Relaxed structures: BeZn4Se3Te2

In BeZn4Se3Te2, one Zn atom in 12 (site 2 of 4) was replaced by Li, Al or Ga. All runs used one cell of 30 atoms, in which the atoms and the lattice relaxed.

BeZn4Se3Te2 (Imm2), relaxed in r2SCAN+D3(BJ):
{"group": "Imm2", "cell": {"a": 4.04, "b": 4.051, "c": 28.6}, "sites": [["Be", "2a", 0, 0, 0.6093], ["Se", "2b", 0, 0.5, 0.1497], ["Se", "2b", 0, 0.5, 0.3436], ["Se", "2b", 0, 0.5, 0.7469], ["Te", "2b", 0, 0.5, 0.5615], ["Te", "2b", 0, 0.5, 0.9486], ["Zn", "2a", 0, 0, 0.0048], ["Zn", "2a", 0, 0, 0.1984], ["Zn", "2a", 0, 0, 0.3921], ["Zn", "2a", 0, 0, 0.7951]]}

Li substituting for Zn (site 2 of 4) in BeZn4Se3Te2 (Imm2), 1 in 12, spin-polarized, relaxed in r2SCAN:
30
Lattice="4.0965 3.9604 0 4.0989 -7.9231 0 2.0482 1.9802 -14.6311" pbc="T T T"
Zn 6.153 -1.974 -14.502
Zn 2.048 1.98 -14.492
Zn 6.138 1.972 -14.502
Te 6.142 -3.958 -12.799
Te 6.146 -0.001 -12.798
Te 6.15 3.955 -12.799
Be 4.099 0.002 -11.413
Be 8.193 -0.004 -11.413
Be 4.096 3.96 -11.42
Se 4.098 -1.981 -10.234
Se 8.196 -1.989 -10.234
Se 4.096 1.987 -10.234
Zn 6.147 -2.001 -8.824
Zn 2.048 1.98 -8.822
Zn 6.145 1.999 -8.824
Se 6.129 -3.973 -7.39
Se 2.066 0.011 -7.39
Se 6.146 -0.001 -7.431
Zn 4.061 -3.99 -6.008
Zn 4.134 0.027 -6.008
Zn 4.096 3.96 -6.011
Se 4.098 -1.981 -4.564
Se 8.128 -1.991 -4.588
Se 4.164 1.989 -4.588
Li 2.048 1.98 -3.359
Zn 6.143 -2.035 -3.215
Zn 2.052 -1.928 -3.215
Te 6.146 -0.001 -1.475
Te 6.149 -4.012 -1.433
Te 2.047 0.05 -1.433

Li substituting for Zn (site 2 of 4) in BeZn4Se3Te2 (Imm2), 1 in 12, spin-polarized, relaxed in PBEsol:
30
Lattice="4.0693 3.9235 0 4.0724 -7.8499 0 2.0346 1.9617 -14.5449" pbc="T T T"
Zn 6.111 -1.958 -14.416
Zn 2.035 1.962 -14.405
Zn 6.1 1.955 -14.416
Te 6.1 -3.921 -12.717
Te 6.105 -0.001 -12.718
Te 6.111 3.918 -12.717
Be 4.069 3.923 -11.36
Be 4.073 0.003 -11.35
Be 8.138 -0.005 -11.35
Se 4.071 -1.963 -10.182
Se 8.142 -1.972 -10.182
Se 4.069 1.969 -10.182
Zn 6.106 -1.985 -8.781
Zn 2.035 1.962 -8.78
Zn 6.105 1.982 -8.781
Se 6.106 -0.001 -7.389
Se 6.088 -3.938 -7.343
Se 2.054 0.012 -7.343
Zn 4.032 -3.953 -5.973
Zn 4.11 0.027 -5.973
Zn 4.069 3.923 -5.979
Se 8.074 -1.975 -4.551
Se 4.137 1.972 -4.551
Se 4.071 -1.963 -4.531
Li 2.035 1.962 -3.347
Zn 6.099 -2.024 -3.185
Zn 2.043 -1.902 -3.185
Te 6.105 -0.001 -1.464
Te 6.109 -3.995 -1.421
Te 2.033 0.068 -1.421

Li substituting for Zn (site 2 of 4) in BeZn4Se3Te2 (Imm2), 1 in 12, spin-polarized, relaxed in r2SCAN+D3(BJ):
30
Lattice="4.0723 3.9333 0 4.0752 -7.8694 0 2.0361 1.9666 -14.5482" pbc="T T T"
Zn 6.117 -1.962 -14.422
Zn 2.036 1.967 -14.413
Zn 6.103 1.96 -14.422
Te 6.105 -3.932 -12.725
Te 6.11 -0.001 -12.725
Te 6.115 3.929 -12.725
Be 4.072 3.933 -11.357
Be 4.075 0.002 -11.348
Be 8.144 -0.005 -11.348
Se 4.074 -1.968 -10.177
Se 8.148 -1.976 -10.177
Se 4.072 1.973 -10.177
Zn 6.111 -1.988 -8.776
Zn 2.036 1.967 -8.775
Zn 6.109 1.985 -8.776
Se 6.11 -0.001 -7.387
Se 6.094 -3.947 -7.346
Se 2.054 0.011 -7.346
Zn 4.038 -3.963 -5.973
Zn 4.109 0.027 -5.973
Zn 4.072 3.933 -5.976
Se 8.087 -1.978 -4.554
Se 4.133 1.975 -4.554
Se 4.074 -1.968 -4.536
Li 2.036 1.967 -3.341
Zn 6.108 -2.025 -3.194
Zn 2.04 -1.911 -3.194
Te 6.11 -0.001 -1.468
Te 6.113 -3.997 -1.43
Te 2.035 0.061 -1.43

Al substituting for Zn (site 2 of 4) in BeZn4Se3Te2 (Imm2), 1 in 12, relaxed in r2SCAN:
30
Lattice="4.1314 4.0563 0 4.1274 -8.1086 0 2.0657 2.0282 -14.4039" pbc="T T T"
Zn 6.177 -2.036 -14.246
Zn 2.066 2.028 -14.245
Zn 6.213 2.04 -14.246
Te 6.192 -4.055 -12.606
Te 6.195 0.002 -12.615
Te 6.198 4.059 -12.606
Be 4.135 0.002 -11.246
Be 8.255 0.002 -11.246
Be 4.131 4.056 -11.245
Se 4.129 -2.026 -10.082
Se 8.257 -2.025 -10.083
Se 4.133 2.03 -10.083
Zn 6.194 -2.026 -8.702
Zn 2.066 2.028 -8.708
Zn 6.196 2.031 -8.702
Se 6.194 -4.057 -7.292
Se 2.065 0.004 -7.292
Se 6.195 0.002 -7.295
Zn 4.127 -4.037 -5.934
Zn 4.132 -0.016 -5.934
Zn 4.131 4.056 -5.938
Se 4.085 -6.078 -4.489
Se 4.129 -2.026 -4.513
Se 4.173 2.025 -4.489
Al 2.066 2.028 -3.193
Zn 2.112 -2.038 -3.125
Zn 6.147 -2.014 -3.125
Te 6.189 -4.065 -1.464
Te 2.069 0.013 -1.464
Te 6.195 0.002 -1.454

Al substituting for Zn (site 2 of 4) in BeZn4Se3Te2 (Imm2), 1 in 12, relaxed in PBEsol:
30
Lattice="4.1019 4.0275 0 4.098 -8.051 0 2.0509 2.0137 -14.3072" pbc="T T T"
Zn 6.129 -2.022 -14.143
Zn 2.051 2.014 -14.139
Zn 6.172 2.026 -14.143
Te 6.147 -4.026 -12.513
Te 6.151 0.002 -12.524
Te 6.155 4.03 -12.513
Be 4.106 0.002 -11.171
Be 8.196 0.002 -11.171
Be 4.102 4.027 -11.171
Se 4.1 -2.012 -10.027
Se 8.198 -2.011 -10.028
Se 4.104 2.015 -10.028
Zn 6.15 -2.012 -8.654
Zn 2.051 2.014 -8.661
Zn 6.152 2.016 -8.654
Se 6.151 0.002 -7.25
Se 6.149 -4.027 -7.249
Se 2.051 0.004 -7.249
Zn 4.099 -4.007 -5.9
Zn 4.101 -0.017 -5.9
Zn 4.102 4.027 -5.905
Se 4.053 -6.034 -4.463
Se 4.1 -2.012 -4.479
Se 4.147 2.011 -4.463
Al 2.051 2.014 -3.162
Zn 2.096 -2.021 -3.095
Zn 6.104 -2.002 -3.095
Te 6.144 -4.03 -1.44
Te 2.055 0.006 -1.44
Te 6.151 0.002 -1.439

Al substituting for Zn (site 2 of 4) in BeZn4Se3Te2 (Imm2), 1 in 12, relaxed in r2SCAN+D3(BJ):
30
Lattice="4.1101 4.0315 0 4.1069 -8.0597 0 2.0551 2.0157 -14.2988" pbc="T T T"
Zn 6.146 -2.025 -14.141
Zn 2.055 2.016 -14.142
Zn 6.181 2.028 -14.141
Te 6.16 -4.031 -12.51
Te 6.164 0.002 -12.52
Te 6.167 4.035 -12.51
Be 4.114 0.001 -11.162
Be 8.213 0.002 -11.162
Be 4.11 4.031 -11.161
Se 4.109 -2.014 -10.009
Se 8.215 -2.014 -10.01
Se 4.112 2.017 -10.01
Zn 6.163 -2.016 -8.641
Zn 2.055 2.016 -8.648
Zn 6.165 2.019 -8.641
Se 6.163 -4.033 -7.237
Se 2.054 0.005 -7.237
Se 6.164 0.002 -7.242
Zn 4.106 -4.014 -5.893
Zn 4.111 -0.014 -5.893
Zn 4.11 4.031 -5.895
Se 4.059 -6.041 -4.456
Se 4.109 -2.014 -4.482
Se 4.158 2.013 -4.456
Al 2.055 2.016 -3.178
Zn 2.105 -2.024 -3.101
Zn 6.112 -2.004 -3.101
Te 6.158 -4.043 -1.454
Te 2.059 0.015 -1.454
Te 6.164 0.002 -1.442

Al substituting for Zn (site 2 of 4) in BeZn4Se3Te2 (Imm2), 1 in 12, relaxed in HSE06:
30
Lattice="4.1315 4.0646 0 4.1366 -8.1343 0 2.0658 2.0323 -14.5227" pbc="T T T"
Zn 6.182 -2.046 -14.351
Zn 6.218 2.041 -14.351
Zn 2.066 2.032 -14.348
Te 6.2 -4.07 -12.699
Te 6.2 -0.003 -12.708
Te 6.2 4.065 -12.699
Be 4.137 -0.002 -11.347
Be 8.262 -0.003 -11.347
Be 4.132 4.065 -11.346
Se 4.134 -2.035 -10.19
Se 8.265 -2.036 -10.192
Se 4.135 2.031 -10.192
Zn 6.201 -2.034 -8.787
Zn 2.066 2.032 -8.793
Zn 6.199 2.029 -8.787
Se 6.204 -4.071 -7.363
Se 2.064 0.001 -7.363
Se 6.2 -0.003 -7.362
Zn 4.137 -4.049 -5.983
Zn 4.131 -0.021 -5.983
Zn 4.132 4.065 -5.986
Se 4.117 -6.098 -4.516
Se 4.134 -2.035 -4.546
Se 4.151 2.028 -4.516
Al 2.066 2.032 -3.19
Zn 2.107 -2.047 -3.143
Zn 6.161 -2.023 -3.143
Te 6.198 -4.084 -1.468
Te 2.07 0.014 -1.468
Te 6.2 -0.003 -1.455

Ga substituting for Zn (site 2 of 4) in BeZn4Se3Te2 (Imm2), 1 in 12, relaxed in r2SCAN:
30
Lattice="4.1151 4.0575 0 4.1156 -8.1155 0 2.0575 2.0288 -14.4518" pbc="T T T"
Zn 6.152 -2.03 -14.288
Zn 2.058 2.029 -14.275
Zn 6.194 2.029 -14.288
Te 6.171 -4.054 -12.647
Te 6.173 0 -12.646
Te 6.175 4.053 -12.647
Be 4.118 0.005 -11.279
Be 8.227 -0.005 -11.279
Be 4.115 4.058 -11.284
Se 4.115 -2.029 -10.115
Se 8.231 -2.037 -10.116
Se 4.115 2.037 -10.116
Zn 6.174 -2.045 -8.728
Zn 2.058 2.029 -8.732
Zn 6.172 2.045 -8.728
Se 6.173 0 -7.356
Se 6.157 -4.073 -7.317
Se 2.074 0.015 -7.317
Zn 4.084 -4.05 -5.955
Zn 4.146 -0.008 -5.955
Zn 4.115 4.058 -5.972
Se 8.085 -2.033 -4.568
Se 4.261 2.033 -4.568
Se 4.115 -2.029 -4.533
Ga 2.058 2.029 -3.209
Zn 2.118 -2.021 -3.108
Zn 6.113 -2.037 -3.108
Te 6.173 0 -1.47
Te 6.168 -4.042 -1.425
Te 2.062 -0.016 -1.425

Ga substituting for Zn (site 2 of 4) in BeZn4Se3Te2 (Imm2), 1 in 12, relaxed in PBEsol:
30
Lattice="4.0853 4.0282 0 4.086 -8.057 0 2.0426 2.0141 -14.3635" pbc="T T T"
Zn 6.105 -2.015 -14.195
Zn 2.043 2.014 -14.182
Zn 6.151 2.014 -14.195
Te 6.126 -4.023 -12.563
Te 6.128 0 -12.563
Te 6.13 4.023 -12.563
Be 4.088 0.004 -11.211
Be 8.168 -0.005 -11.211
Be 4.085 4.028 -11.217
Se 4.086 -2.014 -10.065
Se 8.172 -2.022 -10.067
Se 4.085 2.022 -10.067
Zn 6.13 -2.029 -8.683
Zn 2.043 2.014 -8.688
Zn 6.127 2.029 -8.683
Se 6.113 -4.042 -7.277
Se 2.058 0.013 -7.277
Se 6.128 0 -7.312
Zn 4.058 -4.02 -5.921
Zn 4.113 -0.009 -5.921
Zn 4.085 4.028 -5.939
Se 4.086 -2.014 -4.503
Se 8.037 -2.018 -4.535
Se 4.219 2.018 -4.535
Ga 2.043 2.014 -3.179
Zn 2.1 -2.006 -3.087
Zn 6.071 -2.023 -3.087
Te 6.128 0 -1.457
Te 6.124 -4.011 -1.409
Te 2.047 -0.018 -1.409

Ga substituting for Zn (site 2 of 4) in BeZn4Se3Te2 (Imm2), 1 in 12, relaxed in r2SCAN+D3(BJ):
30
Lattice="4.093 4.0326 0 4.0935 -8.0658 0 2.0465 2.0163 -14.3628" pbc="T T T"
Zn 6.12 -2.019 -14.199
Zn 2.046 2.016 -14.188
Zn 6.16 2.018 -14.199
Te 6.137 -4.03 -12.565
Te 6.14 0 -12.566
Te 6.142 4.029 -12.565
Be 4.097 0.004 -11.208
Be 8.183 -0.005 -11.208
Be 4.093 4.033 -11.213
Se 4.093 -2.017 -10.053
Se 8.186 -2.025 -10.055
Se 4.093 2.025 -10.055
Zn 6.141 -2.034 -8.675
Zn 2.046 2.016 -8.681
Zn 6.139 2.034 -8.675
Se 6.123 -4.05 -7.271
Se 2.063 0.016 -7.271
Se 6.14 0 -7.313
Zn 4.062 -4.025 -5.919
Zn 4.125 -0.008 -5.919
Zn 4.093 4.033 -5.937
Se 4.093 -2.017 -4.506
Se 8.035 -2.021 -4.539
Se 4.244 2.02 -4.539
Ga 2.046 2.016 -3.203
Zn 2.11 -2.006 -3.085
Zn 6.076 -2.027 -3.085
Te 6.14 0 -1.458
Te 6.135 -4.026 -1.418
Te 2.052 -0.007 -1.418

Ga substituting for Zn (site 2 of 4) in BeZn4Se3Te2 (Imm2), 1 in 12, relaxed in HSE06:
30
Lattice="4.1238 4.0667 0 4.1254 -8.1349 0 2.0619 2.0333 -14.5503" pbc="T T T"
Zn 6.164 -2.033 -14.372
Zn 2.062 2.033 -14.356
Zn 6.209 2.031 -14.372
Te 6.186 -4.062 -12.717
Te 6.187 -0.001 -12.715
Te 6.187 4.06 -12.717
Be 4.127 0.004 -11.363
Be 8.246 -0.006 -11.363
Be 4.124 4.067 -11.367
Se 4.125 -2.034 -10.207
Se 8.25 -2.042 -10.208
Se 4.123 2.041 -10.208
Zn 6.188 -2.049 -8.804
Zn 2.062 2.033 -8.805
Zn 6.185 2.047 -8.804
Se 6.171 -4.081 -7.378
Se 2.078 0.012 -7.378
Se 6.187 -0.001 -7.414
Zn 4.095 -4.06 -5.998
Zn 4.155 -0.008 -5.998
Zn 4.124 4.067 -6.017
Se 4.125 -2.034 -4.56
Se 8.118 -2.038 -4.594
Se 4.255 2.037 -4.594
Ga 2.062 2.033 -3.206
Zn 2.117 -2.027 -3.125
Zn 6.132 -2.041 -3.125
Te 6.187 -0.001 -1.471
Te 6.183 -4.048 -1.421
Te 2.066 -0.02 -1.421
